Relaxed structures: AlCu

One point defect at a time was put into AlCu: Al vacancy (next to 6 Al and 6 Cu); Cu vacancy (site 1 of 3); Cu vacancy (site 2 of 3). The perfect cell has 30 atoms. Its lattice was held, and the atoms relaxed.

A neutral Al vacancy (next to 6 Al and 6 Cu) in AlCu (C2/m), 30-atom cell, relaxed in r2SCAN (VASP):
{"group": "C2/m", "cell": {"a": 11.972, "b": 12.178, "c": 6.845, "beta": 124.71}, "sites": [["Al", "4h", 0, 0.1673, 0.5], ["Al", "4i", 0.1163, 0.5, 0.2509], ["Al", "4i", 0.1597, 0, 0.8583], ["Al", "8j", 0.1257, 0.1654, 0.2407], ["Al", "8j", 0.1527, 0.3374, 0.8455], ["Cu", "2a", 0, 0, 0], ["Cu", "4g", 0, 0.3341, 0], ["Cu", "4i", 0.1076, 0, 0.4459], ["Cu", "4i", 0.2325, 0.5, 0.7091], ["Cu", "8j", 0.1083, 0.3311, 0.4464], ["Cu", "8j", 0.2432, 0.1648, 0.725]]}

A neutral Cu vacancy (site 1 of 3) in AlCu (C2/m), 30-atom cell, relaxed in r2SCAN (VASP):
{"group": "C2/m", "cell": {"a": 11.972, "b": 12.178, "c": 6.845, "beta": 124.71}, "sites": [["Al", "2d", 0, 0.5, 0.5], ["Al", "4h", 0, 0.1644, 0.5], ["Al", "4i", 0.1227, 0.5, 0.2375], ["Al", "4i", 0.1439, 0, 0.8506], ["Al", "8j", 0.1179, 0.1606, 0.2334], ["Al", "8j", 0.159, 0.335, 0.852], ["Cu", "4g", 0, 0.3298, 0], ["Cu", "4i", 0.1137, 0, 0.4517], ["Cu", "4i", 0.2416, 0.5, 0.7218], ["Cu", "8j", 0.1091, 0.3327, 0.4452], ["Cu", "8j", 0.243, 0.168, 0.7236]]}

A neutral Cu vacancy (site 1 of 3) in AlCu (C2/m), 30-atom cell, relaxed in PBEsol (VASP):
{"group": "C2/m", "cell": {"a": 11.963, "b": 12.172, "c": 6.832, "beta": 124.67}, "sites": [["Al", "2d", 0, 0.5, 0.5], ["Al", "4h", 0, 0.1649, 0.5], ["Al", "4i", 0.1229, 0.5, 0.2348], ["Al", "4i", 0.1412, 0, 0.8524], ["Al", "8j", 0.1172, 0.1598, 0.2312], ["Al", "8j", 0.1581, 0.3351, 0.8525], ["Cu", "4g", 0, 0.3298, 0], ["Cu", "4i", 0.1151, 0, 0.4552], ["Cu", "4i", 0.2409, 0.5, 0.7194], ["Cu", "8j", 0.1102, 0.3327, 0.4457], ["Cu", "8j", 0.2429, 0.1686, 0.7221]]}

A neutral Cu vacancy (site 2 of 3) in AlCu (C2/m), 30-atom cell, relaxed in r2SCAN (VASP):
29
Lattice="-3.9142 0 5.6159 5.9861 -6.0891 0.017 5.9861 6.0891 0.017" pbc="T T T"
Al 9.551 0 0.659
Al 3.545 -1.987 0.878
Al 3.545 1.987 0.878
Al 6.543 -4.081 1.357
Al 6.448 0 1.405
Al 6.543 4.081 1.357
Cu 7.968 -1.997 1.591
Cu 2.066 0 1.616
Cu 7.968 1.997 1.591
Cu 5.527 -2.057 2.511
Cu -0.459 0 2.503
Cu 5.527 2.057 2.511
Al 4.032 -4.069 2.795
Al 4.032 4.069 2.795
Al 4.17 0 3.017
Cu 2.528 -2.042 3.148
Cu 8.569 0 3.085
Cu 2.528 2.042 3.148
Cu 0.064 -2.042 4.078
Cu 0.064 2.042 4.078
Al 1.444 -4.161 4.251
Al 1.56 0 4.294
Al 1.444 4.161 4.251
Al 4.497 -2.11 4.81
Al -1.464 0 4.797
Al 4.497 2.11 4.81
Cu 2.055 -2.066 5.627
Cu -3.888 0 5.601
Cu 2.055 2.066 5.627

A neutral Cu vacancy (site 2 of 3) in AlCu (C2/m), 30-atom cell, relaxed in PBEsol (VASP):
29
Lattice="-3.9069 0 5.6051 5.9813 -6.0859 0.0214 5.9813 6.0859 0.0214" pbc="T T T"
Al 9.537 0 0.644
Al 3.56 -1.971 0.879
Al 3.56 1.971 0.879
Al 6.549 -4.079 1.35
Al 6.442 0 1.402
Al 6.549 4.079 1.35
Cu 7.955 -1.996 1.604
Cu 2.072 0 1.626
Cu 7.955 1.996 1.604
Cu 5.531 -2.06 2.516
Cu -0.445 0 2.502
Cu 5.531 2.06 2.516
Al 4.032 -4.073 2.782
Al 4.032 4.073 2.782
Al 4.183 0 3.048
Cu 2.524 -2.042 3.141
Cu 8.549 0 3.081
Cu 2.524 2.042 3.141
Cu 0.071 -2.039 4.063
Cu 0.071 2.039 4.063
Al 1.436 -4.163 4.254
Al 1.558 0 4.296
Al 1.436 4.163 4.254
Al 4.484 -2.133 4.812
Al -1.471 0 4.788
Al 4.484 2.133 4.812
Cu 2.057 -2.067 5.619
Cu -3.88 0 5.594
Cu 2.057 2.067 5.619
